Computed properties of NaLi2CuTiSe4 (P-42m)

This crystal was built from NaCu3TiSe4 (P-43m) by replacing 66.7% of the Cu by Li in an ordered pattern.

PBE: plane-wave DFT (VASP), gave the structure
HSE06: hybrid DFT (VASP), at the PBE geometry

Computing times, on virtual CPUs of a shared server
Method | k-points | One run
PBE (VASP) | 4×4×4 | 2.6 min on 1 CPU
HSE06 (VASP) | 3×3×3 | 5.9 min on 4 CPUs
One run is the wall time to compute the 9-atom cell from scratch, at fixed geometry with those k-points, plus any analysis of its bands, orbitals and charges, which differs between methods.

The HSE06 k-mesh misses a band edge, which was reached by a step of 0.22 eV along the PBE bands.

The crystal is tetragonal (P-42m). Its primitive cell in extended XYZ format, in Å:
9
Lattice="-6.2908 0 0 0 0 5.7443 0 6.2908 0" pbc="T T T"
Na -3.145 3.145 2.872
Ti 0 0 0
Li 0 3.145 0
Li -3.145 0 0
Cu 0 0 2.872
Se -4.899 1.392 1.369
Se -1.392 4.899 1.369
Se -4.899 4.899 4.375
Se -1.392 1.392 4.375

Na has 4 Se at 2.90 Å.

At 0 K, PBE finds no imaginary vibration at the zone centre.

Band gap (eV): PBE gives 1.57, HSE06 gives 2.58
Formation energy (eV/atom): PBE gives −1.047
Volume per atom (Å³): PBE gives 25.26
Mean static permittivity: PBE gives 6.9
Long-wavelength refractive index: PBE gives 2.17

In PBE the gap is indirect; the valence edge is mainly Se p and Cu d; the conduction edge is mainly Ti d.